Relaxed structures: H3Se2

Hydrostatic pressure was applied to H3Se2. The atoms and the lattice relaxed at each pressure.

H3Se2 (P1), relaxed in HSE06+D3 (VASP) (doubtful: two programs disagree under rev-vdW-DF2):
10
Lattice="4.3733 -0.353 0.8394 0.5839 5.5064 1.1673 1.7479 2.4135 8.6705" pbc="T T T"
Se 1.302 0.517 1.059
H 2.558 2.764 3.083
H 5.131 4.734 3.218
H 4.338 1.753 3.497
Se 3.451 2.672 4.243
H 2.636 5.847 5.957
Se 1.525 4.988 6.417
H 4.112 6.789 8.009
H 2.457 3.554 8.532
Se 5.116 6.144 8.871

H3Se2 (P1), relaxed in r2SCAN+D3(BJ) (VASP) (doubtful: two programs disagree under rev-vdW-DF2):
10
Lattice="4.0958 -0.3095 0.7651 0.5695 5.3997 1.1858 1.5619 2.4602 8.4383" pbc="T T T"
Se 1.29 0.538 1.064
H 0.747 4.972 2.394
H 2.343 2.821 2.95
H 4.078 1.74 3.379
Se 3.206 2.681 4.133
H 2.479 5.733 5.768
Se 5.441 4.594 7.008
H 3.717 6.791 7.838
H 2.249 3.614 8.293
Se 4.757 6.144 8.662

H3Se2 (P1), relaxed in LDA (SIESTA):
10
Lattice="3.9176 -0.3017 0.8411 0.5456 5.1622 1.2438 1.7411 2.5209 7.9668" pbc="T T T"
Se 1.181 0.534 1.092
H 2.452 2.754 2.707
H 4.156 1.567 3.211
H 4.514 4.351 3.403
Se 3.218 2.568 4.014
H 2.666 5.679 5.62
Se 1.518 4.732 6.029
H 3.553 6.641 7.547
H 2.29 3.715 7.758
Se 4.66 6.145 8.468

H3Se2 (P1), at 1 GPa, relaxed in HSE06+D3 (VASP):
10
Lattice="4.1167 -0.3315 0.7869 0.5526 5.3333 1.1459 1.6247 2.3889 8.2882" pbc="T T T"
Se 1.271 0.522 1.056
H 2.37 2.715 2.901
H 4.825 4.573 3.17
H 4.135 1.71 3.361
Se 3.231 2.638 4.086
H 2.526 5.645 5.644
Se 5.512 4.479 6.891
H 3.787 6.67 7.667
H 2.285 3.514 8.14
Se 4.799 6.017 8.514

H3Se2 (P1), at 1 GPa, relaxed in rev-vdW-DF2 (VASP):
10
Lattice="3.9581 -0.3012 0.7652 0.5523 5.2462 1.1751 1.5639 2.428 8.1644" pbc="T T T"
Se 1.276 0.53 1.058
H 2.311 2.755 2.811
H 4.653 4.495 3.182
H 4.042 1.67 3.303
Se 3.131 2.627 4.051
H 2.486 5.59 5.574
Se 5.293 4.433 6.8
H 3.518 6.646 7.62
H 2.208 3.58 7.99
Se 4.607 6.056 8.463

H3Se2 (P1), at 1 GPa, relaxed in r2SCAN+D3(BJ) (VASP):
10
Lattice="3.9536 -0.2989 0.7405 0.5511 5.2646 1.1633 1.5069 2.4182 8.1894" pbc="T T T"
Se 1.256 0.538 1.059
H 2.212 2.777 2.875
H 4.653 4.528 3.116
H 3.958 1.688 3.238
Se 3.102 2.624 4.034
H 2.45 5.583 5.583
Se 5.254 4.465 6.78
H 3.559 6.671 7.622
H 2.169 3.553 8.019
Se 4.598 6.02 8.443

H3Se2 (P1), at 1 GPa, relaxed in LDA (SIESTA):
10
Lattice="3.8049 -0.3004 0.8091 0.525 5.1054 1.2185 1.6572 2.4838 7.8418" pbc="T T T"
Se 1.167 0.532 1.09
H 2.358 2.736 2.638
H 4.051 1.542 3.144
H 4.369 4.284 3.362
Se 3.107 2.55 3.954
H 2.586 5.606 5.491
Se 1.438 4.654 5.897
H 3.375 6.572 7.427
H 2.191 3.661 7.623
Se 4.503 6.067 8.32

H3Se2 (P1), at 2 GPa, relaxed in HSE06+D3 (VASP):
10
Lattice="3.9718 -0.3223 0.7637 0.5326 5.239 1.135 1.5626 2.3737 8.0878" pbc="T T T"
Se 1.249 0.525 1.053
H 2.249 2.689 2.822
H 4.644 4.482 3.137
H 4.009 1.676 3.27
Se 3.11 2.607 4.006
H 2.477 5.538 5.493
Se 5.305 4.396 6.71
H 3.613 6.601 7.498
H 2.203 3.492 7.927
Se 4.631 5.948 8.338

H3Se2 (P1), at 2 GPa, relaxed in rev-vdW-DF2 (VASP):
10
Lattice="3.8596 -0.294 0.7473 0.5391 5.1687 1.1653 1.5203 2.4111 8.0134" pbc="T T T"
Se 1.256 0.53 1.056
H 2.238 2.736 2.751
H 3.962 1.638 3.226
H 4.524 4.418 3.161
Se 3.055 2.596 3.991
H 2.452 5.515 5.461
Se 5.153 4.367 6.656
H 3.392 6.578 7.497
H 2.146 3.553 7.826
Se 4.491 5.993 8.329

H3Se2 (P1), at 2 GPa, relaxed in r2SCAN+D3(BJ) (VASP):
10
Lattice="3.8638 -0.2923 0.7252 0.5382 5.1751 1.1518 1.4719 2.3936 8.033" pbc="T T T"
Se 1.235 0.536 1.055
H 2.142 2.742 2.815
H 4.532 4.437 3.093
H 3.888 1.65 3.161
Se 3.035 2.586 3.971
H 2.427 5.494 5.47
Se 5.134 4.386 6.64
H 3.451 6.59 7.49
H 2.115 3.517 7.848
Se 4.494 5.944 8.308

H3Se2 (P1), at 2 GPa, relaxed in LDA (SIESTA):
10
Lattice="3.7275 -0.2949 0.7896 0.515 5.0582 1.2062 1.6063 2.4635 7.7586" pbc="T T T"
Se 1.156 0.533 1.089
H 2.314 2.727 2.585
H 3.987 1.524 3.105
H 4.275 4.234 3.342
Se 3.036 2.533 3.918
H 2.536 5.557 5.412
Se 1.389 4.6 5.813
H 3.249 6.52 7.359
H 2.13 3.632 7.53
Se 4.4 6.018 8.226

H3Se2 (P1), at 3 GPa, relaxed in HSE06+D3 (VASP):
10
Lattice="3.8741 -0.3104 0.7439 0.5233 5.1596 1.1323 1.5148 2.3643 7.958" pbc="T T T"
Se 1.236 0.525 1.049
H 2.176 2.674 2.766
H 4.525 4.409 3.113
H 3.927 1.648 3.208
Se 3.03 2.58 3.953
H 2.438 5.466 5.396
Se 5.163 4.339 6.588
H 3.485 6.54 7.399
H 2.144 3.477 7.786
Se 4.516 5.893 8.226

H3Se2 (P1), at 3 GPa, relaxed in rev-vdW-DF2 (VASP):
10
Lattice="3.7876 -0.2872 0.7333 0.5301 5.1049 1.1596 1.4869 2.3979 7.9048" pbc="T T T"
Se 1.242 0.531 1.054
H 2.183 2.719 2.709
H 4.432 4.355 3.143
H 3.902 1.612 3.166
Se 2.998 2.569 3.949
H 2.426 5.46 5.382
Se 5.052 4.316 6.553
H 3.298 6.52 7.413
H 2.102 3.533 7.705
Se 4.408 5.941 8.235

H3Se2 (P1), at 3 GPa, relaxed in r2SCAN+D3(BJ) (VASP):
10
Lattice="3.7962 -0.2878 0.7151 0.528 5.1068 1.144 1.4477 2.3752 7.917" pbc="T T T"
Se 1.219 0.534 1.052
H 2.092 2.717 2.772
H 3.837 1.62 3.102
H 4.441 4.366 3.079
Se 2.986 2.557 3.925
H 2.409 5.43 5.388
Se 5.044 4.325 6.539
H 3.368 6.526 7.394
H 2.077 3.49 7.72
Se 4.416 5.886 8.211

H3Se2 (P1), at 3 GPa, relaxed in LDA (SIESTA):
10
Lattice="3.6725 -0.2916 0.776 0.5066 5.0163 1.1973 1.5721 2.4475 7.6874" pbc="T T T"
Se 1.149 0.532 1.088
H 2.275 2.715 2.551
H 3.939 1.504 3.069
H 4.207 4.188 3.326
Se 2.983 2.518 3.89
H 2.5 5.52 5.348
Se 1.356 4.554 5.743
H 3.167 6.477 7.3
H 2.09 3.608 7.449
Se 4.33 5.973 8.15

H3Se2 (P1), at 4 GPa, relaxed in HSE06+D3 (VASP):
10
Lattice="3.7979 -0.3048 0.7316 0.5128 5.1026 1.1274 1.4826 2.3553 7.8478" pbc="T T T"
Se 1.224 0.525 1.047
H 2.121 2.662 2.719
H 4.43 4.352 3.096
H 3.864 1.624 3.156
Se 2.969 2.558 3.909
H 2.41 5.41 5.315
Se 5.054 4.293 6.491
H 3.386 6.492 7.312
H 2.101 3.463 7.668
Se 4.428 5.852 8.132

H3Se2 (P1), at 4 GPa, relaxed in rev-vdW-DF2 (VASP):
10
Lattice="3.7317 -0.2818 0.7239 0.523 5.0507 1.1564 1.4639 2.3875 7.818" pbc="T T T"
Se 1.23 0.531 1.053
H 2.154 2.703 2.668
H 3.863 1.59 3.127
H 4.359 4.301 3.136
Se 2.956 2.546 3.916
H 2.403 5.417 5.319
Se 4.973 4.272 6.473
H 3.218 6.468 7.349
H 2.068 3.517 7.61
Se 4.343 5.9 8.159

H3Se2 (P1), at 4 GPa, relaxed in r2SCAN+D3(BJ) (VASP):
10
Lattice="3.7419 -0.2837 0.707 0.5201 5.05 1.1384 1.428 2.3605 7.8253" pbc="T T T"
Se 1.206 0.532 1.049
H 2.053 2.695 2.736
H 3.797 1.594 3.056
H 4.367 4.307 3.068
Se 2.946 2.532 3.889
H 2.393 5.381 5.324
Se 4.973 4.277 6.459
H 3.299 6.472 7.32
H 2.046 3.469 7.618
Se 4.354 5.839 8.134

H3Se2 (P1), at 4 GPa, relaxed in LDA (SIESTA):
10
Lattice="3.6282 -0.2886 0.7631 0.4993 4.9769 1.1877 1.5402 2.4292 7.6268" pbc="T T T"
Se 1.14 0.533 1.087
H 2.243 2.698 2.52
H 3.9 1.484 3.037
H 4.148 4.148 3.307
Se 2.94 2.502 3.866
H 2.472 5.482 5.296
Se 1.329 4.509 5.683
H 3.094 6.432 7.246
H 2.053 3.585 7.377
Se 4.268 5.928 8.084
